Relaxed structures: MoP

The outermost plane of P on both faces of a (110) film of MoP was replaced by N or As. The film has 14 atoms in its cell. They relaxed, at the in-plane lattice that an earlier step gave it.

A (110) film of MoP, about 8 Å thick, relaxed in PBEsol:
14
Lattice="4.5151 0 0 -2.2576 5.5599 0 0 0 19.7756" pbc="T T F"
P 1.123 3.755 6.469
Mo -1.106 2.823 6.708
P -0.017 0.835 7.39
Mo -0.03 5.527 7.704
Mo 1.107 2.744 8.756
P -1.138 3.711 8.811
Mo 0 0.074 9.888
P 2.258 0.909 9.888
Mo -1.107 2.744 11.02
P 1.138 3.711 10.965
Mo 0.03 5.527 12.071
P 0.017 0.835 12.386
Mo 1.106 2.823 13.067
P -1.123 3.755 13.307

A (110) film of MoP, about 8 Å thick, relaxed in r2SCAN:
14
Lattice="4.5151 0 0 -2.2576 5.5599 0 0 0 19.7756" pbc="T T F"
P 1.106 3.751 6.419
Mo -1.106 2.824 6.68
P -0.014 0.843 7.361
Mo -0.029 5.527 7.687
Mo 1.11 2.749 8.75
P -1.139 3.707 8.793
Mo 0 0.068 9.888
P 2.258 0.903 9.888
Mo -1.11 2.749 11.025
P 1.139 3.707 10.983
Mo 0.029 5.527 12.089
P 0.014 0.843 12.415
Mo 1.106 2.824 13.096
P -1.106 3.751 13.356

A (110) film of MoP, about 8 Å thick, with N for the outermost P, relaxed in PBEsol:
14
Lattice="4.5151 0 0 -2.2576 5.5599 0 0 0 19.8382" pbc="T T F"
Mo -1.034 2.921 6.823
N 0.76 3.696 6.929
P -0.025 0.822 7.392
Mo -0.03 5.437 7.739
Mo 1.067 2.754 8.727
P -1.199 3.721 8.942
Mo 0 0.14 9.919
P 2.258 0.93 9.919
P 1.199 3.721 10.897
Mo -1.067 2.754 11.111
Mo 0.03 5.437 12.099
P 0.025 0.822 12.446
N -0.76 3.696 12.91
Mo 1.034 2.921 13.015

A (110) film of MoP, about 8 Å thick, with N for the outermost P, relaxed in r2SCAN:
14
Lattice="4.5151 0 0 -2.2576 5.5599 0 0 0 19.8382" pbc="T T F"
Mo -1.02 2.927 6.794
N 0.777 3.692 6.908
P -0.014 0.828 7.351
Mo -0.025 5.438 7.716
Mo 1.076 2.757 8.729
P -1.197 3.718 8.92
Mo 0 0.132 9.919
P 2.258 0.92 9.919
P 1.197 3.718 10.918
Mo -1.076 2.757 11.109
Mo 0.025 5.438 12.122
P 0.014 0.828 12.487
N -0.777 3.692 12.93
Mo 1.02 2.927 13.045

A (110) film of MoP, about 8 Å thick, with As for the outermost P, relaxed in PBEsol:
14
Lattice="4.5151 0 0 -2.2576 5.5599 0 0 0 19.8382" pbc="T T F"
As 1.144 3.791 6.321
Mo -1.105 2.776 6.74
P -0.007 0.83 7.445
Mo -0.034 5.545 7.749
Mo 1.111 2.749 8.789
P -1.133 3.705 8.825
Mo 0 0.059 9.919
P 2.258 0.921 9.919
Mo -1.111 2.749 11.049
P 1.133 3.705 11.013
Mo 0.034 5.545 12.09
P 0.007 0.83 12.393
Mo 1.105 2.776 13.098
As -1.144 3.791 13.517

A (110) film of MoP, about 8 Å thick, with As for the outermost P, relaxed in r2SCAN:
14
Lattice="4.5151 0 0 -2.2576 5.5599 0 0 0 19.8382" pbc="T T F"
As 1.129 3.789 6.259
Mo -1.104 2.783 6.705
P -0.003 0.841 7.419
Mo -0.032 5.542 7.732
Mo 1.114 2.752 8.789
P -1.135 3.698 8.803
Mo 0 0.052 9.919
P 2.258 0.913 9.919
Mo -1.114 2.752 11.05
P 1.135 3.698 11.035
Mo 0.032 5.542 12.106
P 0.003 0.841 12.419
Mo 1.104 2.783 13.133
As -1.129 3.789 13.579
